Relaxed structures: Sn2Pt2S7Se

In Sn2Pt2S7Se, one S atom in 14 (site 7 of 7) was replaced by P or Cl. All runs used one cell of 24 atoms, in which the atoms and the lattice relaxed.

Sn2Pt2S7Se (Pm), relaxed in r2SCAN+D3(BJ):
{"group": "Pm", "cell": {"a": 6.247, "b": 3.627, "c": 11.254, "beta": 90.07}, "sites": [["Pt", "1b", 0.1755, 0.5, 0.6242], ["Pt", "1b", 0.8265, 0.5, 0.1272], ["S", "1a", 0.0297, 0, 0.5101], ["S", "1a", 0.3226, 0, 0.7387], ["S", "1a", 0.6777, 0, 0.2411], ["S", "1a", 0.9712, 0, 0.0139], ["S", "1b", 0.1377, 0.5, 0.2529], ["S", "1b", 0.4886, 0.5, 0.5004], ["S", "1b", 0.8641, 0.5, 0.7471], ["Se", "1b", 0.509, 0.5, 0.9905], ["Sn", "1a", 0.3213, 0, 0.1299], ["Sn", "1a", 0.6761, 0, 0.624]]}

Sn2Pt2S7Se (Pm), relaxed in rVV10:
{"group": "Pm", "cell": {"a": 6.388, "b": 3.707, "c": 11.096, "beta": 90.06}, "sites": [["Pt", "1b", 0.1765, 0.5, 0.6245], ["Pt", "1b", 0.8256, 0.5, 0.1277], ["S", "1a", 0.0319, 0, 0.5067], ["S", "1a", 0.3231, 0, 0.7425], ["S", "1a", 0.6772, 0, 0.245], ["S", "1a", 0.9689, 0, 0.0108], ["S", "1b", 0.1358, 0.5, 0.2567], ["S", "1b", 0.4883, 0.5, 0.4965], ["S", "1b", 0.8663, 0.5, 0.7505], ["Se", "1b", 0.5093, 0.5, 0.9856], ["Sn", "1a", 0.3201, 0, 0.13], ["Sn", "1a", 0.6771, 0, 0.6236]]}

Sn2Pt2S7Se (Pm), relaxed in r2SCAN+D3(BJ)-ATM:
{"group": "Pm", "cell": {"a": 6.253, "b": 3.63, "c": 11.379, "beta": 90.05}, "sites": [["Pt", "1b", 0.1759, 0.5, 0.6242], ["Pt", "1b", 0.8261, 0.5, 0.1271], ["S", "1a", 0.0302, 0, 0.5113], ["S", "1a", 0.3229, 0, 0.7374], ["S", "1a", 0.6773, 0, 0.2398], ["S", "1a", 0.971, 0, 0.015], ["S", "1b", 0.1371, 0.5, 0.2516], ["S", "1b", 0.489, 0.5, 0.5018], ["S", "1b", 0.8645, 0.5, 0.7458], ["Se", "1b", 0.5087, 0.5, 0.992], ["Sn", "1a", 0.3208, 0, 0.1298], ["Sn", "1a", 0.6765, 0, 0.624]]}

Sn2Pt2S7Se (Pm), relaxed in HSE06+D3(BJ):
{"group": "Pm", "cell": {"a": 6.181, "b": 3.592, "c": 10.817, "beta": 90.1}, "sites": [["Pt", "1b", 0.174, 0.5, 0.6246], ["Pt", "1b", 0.828, 0.5, 0.1273], ["S", "1a", 0.0281, 0, 0.507], ["S", "1a", 0.321, 0, 0.7426], ["S", "1a", 0.6792, 0, 0.2448], ["S", "1a", 0.9722, 0, 0.0102], ["S", "1b", 0.1399, 0.5, 0.2564], ["S", "1b", 0.4872, 0.5, 0.4965], ["S", "1b", 0.8624, 0.5, 0.751], ["Se", "1b", 0.5107, 0.5, 0.9857], ["Sn", "1a", 0.3229, 0, 0.1297], ["Sn", "1a", 0.6744, 0, 0.6241]]}

P substituting for S (site 7 of 7) in Sn2Pt2S7Se (Pm), 1 in 14, relaxed in r2SCAN+D3(BJ):
24
Lattice="-6.2832 -3.6367 0.0769 6.2832 -3.6367 -0.0769 -0.1289 3.6367 11.0278" pbc="T T T"
Se -3.192 -1.818 0.139
Se 3.119 -1.818 0.067
S 0.771 -5.455 2.776
S 4.201 -3.648 2.831
S 0.878 -1.818 2.776
S -2.082 -3.625 2.908
Pt 5.129 -1.818 4.094
Sn 1.981 -3.63 4.171
Pt -1.165 -1.818 4.186
Sn 1.981 -0.007 4.171
S -0.244 -3.637 5.45
S 3.2 -1.818 5.535
S -0.244 0.001 5.45
P -3.046 -1.818 5.596
S -1.027 -1.818 8.188
S -0.99 1.818 8.22
S 1.9 0.007 8.291
S -4.383 -0.007 8.368
Sn 4.143 -0.002 9.524
Pt 0.965 -1.818 9.562
Sn -2.14 0.002 9.601
Pt 0.976 1.818 9.586
S -6.203 0.006 10.934
S 0.08 -0.006 10.857

P substituting for S (site 7 of 7) in Sn2Pt2S7Se (Pm), 1 in 14, relaxed in rVV10:
24
Lattice="-6.4309 -3.7142 0.0741 6.4309 -3.7142 -0.0741 -0.1281 3.7142 10.9319" pbc="T T T"
Se 3.19 -1.857 0.124
Se -3.266 -1.857 0.195
S 0.767 -5.571 2.704
S 0.888 -1.857 2.718
S -2.134 -3.703 2.834
S 4.297 -3.725 2.76
Pt 5.24 -1.857 4.046
Sn 2.021 -3.715 4.132
Pt -1.204 -1.857 4.135
Sn 2.021 0.001 4.132
S -0.268 -3.713 5.423
S -0.268 -0.001 5.423
S 3.276 -1.857 5.516
P -3.118 -1.857 5.573
S -1.032 -1.857 8.093
S -0.994 1.857 8.122
S 1.957 0.007 8.194
S -4.474 -0.007 8.268
Pt 1.001 -1.857 9.485
Sn -2.176 0.002 9.527
Sn 4.255 -0.002 9.453
Pt 1.011 1.857 9.507
S 0.103 -0.006 10.802
S -6.328 0.006 10.876

P substituting for S (site 7 of 7) in Sn2Pt2S7Se (Pm), 1 in 14, relaxed in r2SCAN+D3(BJ)-ATM:
24
Lattice="-6.2994 -3.6017 0.0413 6.2994 -3.6017 -0.0413 -0.0627 3.6017 11.3624" pbc="T T T"
Se 3.093 -5.403 0.06
Se 3.102 -1.801 0.054
S 0.764 -5.403 2.857
S 0.91 -1.801 2.89
S -2.074 -3.585 3.007
S 4.225 -3.618 2.966
Pt 5.145 -1.801 4.246
Sn 1.992 -3.623 4.269
Pt -1.153 -1.801 4.307
Sn 1.992 0.021 4.269
S -0.222 -3.609 5.578
S -0.222 0.007 5.578
P -3.012 -1.801 5.749
S 3.231 -1.801 5.685
S -0.917 -1.801 8.482
S -0.911 1.801 8.495
S -4.318 0 8.642
S 1.981 0 8.601
Sn 4.226 0 9.835
Pt 1.039 -1.801 9.893
Sn -2.074 0 9.877
Pt 1.042 1.801 9.894
S -6.176 -0.002 11.218
S 0.123 0.002 11.177

P substituting for S (site 7 of 7) in Sn2Pt2S7Se (Pm), 1 in 14, relaxed in HSE06+D3(BJ):
24
Lattice="-6.2175 -3.6017 0.0595 6.2175 -3.6017 -0.0595 -0.1032 3.6017 10.523" pbc="T T T"
Se 3.082 -1.801 0.123
Se -3.169 -1.801 0.179
S 0.777 -5.403 2.602
S 0.884 -1.801 2.612
S -2.049 -3.59 2.727
S 4.168 -3.613 2.668
Pt 5.08 -1.801 3.923
Sn 1.972 -3.608 3.994
Pt -1.136 -1.801 3.992
Sn 1.972 0.006 3.994
S -0.242 -3.6 5.245
S -0.242 -0.001 5.245
P -3.005 -1.801 5.426
S 3.168 -1.801 5.351
S -1.001 -1.801 7.752
S -0.955 1.801 7.791
S -4.311 -0.009 7.915
S 1.907 0.009 7.855
Pt 0.975 -1.801 9.111
Sn 4.119 -0.002 9.093
Pt 0.989 1.801 9.136
Sn -2.098 0.002 9.153
S 0.103 -0.005 10.397
S -6.115 0.005 10.456

Cl substituting for S (site 7 of 7) in Sn2Pt2S7Se (Pm), 1 in 14, spin-polarized, relaxed in r2SCAN+D3(BJ):
24
Lattice="-6.2759 -3.625 0.0561 6.2759 -3.625 -0.0561 -0.0964 3.625 11.4067" pbc="T T T"
Se 3.093 -1.812 0.048
Se 3.085 -5.437 0.065
S 0.98 -1.812 2.723
S 0.85 -5.437 2.921
S 4.224 -3.651 3.006
S -2.052 -3.599 3.062
Sn 2.001 -3.563 4.205
Sn 2.001 -0.062 4.205
Pt -1.044 -1.812 4.252
Pt 5.176 -1.812 4.253
S -0.158 -3.591 5.541
S -0.158 -0.034 5.541
S 3.228 -1.812 5.646
Cl -3.441 -1.812 5.961
S -0.969 -1.812 8.548
S -0.968 1.812 8.548
S -4.367 0.012 8.724
S 1.909 -0.012 8.668
Sn -2.116 0.001 9.942
Sn 4.159 -0.001 9.885
Pt 0.991 1.812 9.947
Pt 0.987 -1.812 9.96
S 0.082 0.005 11.234
S -6.194 -0.005 11.29

Cl substituting for S (site 7 of 7) in Sn2Pt2S7Se (Pm), 1 in 14, spin-polarized, relaxed in rVV10:
24
Lattice="-6.4207 -3.7018 0.0471 6.4207 -3.7018 -0.0471 -0.0837 3.7018 11.2422" pbc="T T T"
Se 3.136 -1.851 0.104
Se -3.289 -1.851 0.172
S 1.015 -1.851 2.641
S 0.882 -5.553 2.839
S 4.349 -3.734 2.927
S -2.072 -3.67 2.974
Sn 2.069 -3.638 4.145
Sn 2.069 -0.064 4.145
Pt -1.046 -1.851 4.183
Pt 5.316 -1.851 4.196
S -0.152 -3.664 5.496
S -0.152 -0.038 5.496
S 3.332 -1.851 5.615
Cl -3.487 -1.851 5.94
S -0.98 -1.851 8.379
S -0.982 1.851 8.376
S 1.947 -0.018 8.506
S -4.474 0.018 8.553
Sn 4.255 -0.001 9.742
Pt 1.007 -1.851 9.82
Sn -2.166 0.001 9.789
Pt 1.011 1.851 9.799
S 0.084 0.008 11.107
S -6.336 -0.008 11.154

Cl substituting for S (site 7 of 7) in Sn2Pt2S7Se (Pm), 1 in 14, spin-polarized, relaxed in r2SCAN+D3(BJ)-ATM:
24
Lattice="-6.2819 -3.6272 0.0595 6.2819 -3.6272 -0.0595 -0.1014 3.6272 11.5397" pbc="T T T"
Se 3.093 -5.441 0.047
Se 3.1 -1.814 0.032
S 0.977 -1.814 2.769
S 0.845 -5.441 2.969
S 4.221 -3.654 3.053
S -2.061 -3.601 3.112
Sn 1.998 -3.565 4.254
Pt -1.05 -1.814 4.301
Pt 5.175 -1.814 4.299
Sn 1.998 -0.062 4.254
S -0.164 -3.592 5.59
S -0.164 -0.035 5.59
S 3.228 -1.814 5.694
Cl -3.454 -1.814 6.018
S -0.971 -1.814 8.665
S -0.97 1.814 8.665
S -4.372 0.011 8.843
S 1.91 -0.011 8.783
Sn 4.163 0 10.001
Pt 0.988 -1.814 10.075
Sn -2.119 0 10.06
Pt 0.991 1.814 10.064
S -6.199 -0.005 11.41
S 0.083 0.005 11.351

Cl substituting for S (site 7 of 7) in Sn2Pt2S7Se (Pm), 1 in 14, spin-polarized, relaxed in HSE06+D3(BJ):
24
Lattice="-6.2072 -3.5915 0.0553 6.2072 -3.5915 -0.0553 -0.0976 3.5915 10.9929" pbc="T T T"
Se 3.06 -1.796 0.097
Se -3.157 -1.796 0.17
S 0.961 -1.796 2.576
S 0.841 -5.387 2.77
S -2.028 -3.57 2.909
S 4.179 -3.613 2.854
Sn 1.979 -3.528 4.041
Sn 1.979 -0.063 4.041
Pt -1.036 -1.796 4.097
Pt 5.119 -1.796 4.092
S -0.153 -3.566 5.374
S -0.153 -0.025 5.374
S 3.186 -1.796 5.475
Cl -3.394 -1.796 5.776
S -0.964 -1.796 8.204
S -0.963 1.796 8.203
S 1.886 -0.015 8.324
S -4.321 0.015 8.379
Sn 4.111 -0.001 9.529
Pt 0.973 -1.796 9.605
Sn -2.096 0.001 9.584
Pt 0.978 1.796 9.589
S -6.127 -0.006 10.922
S 0.08 0.006 10.867
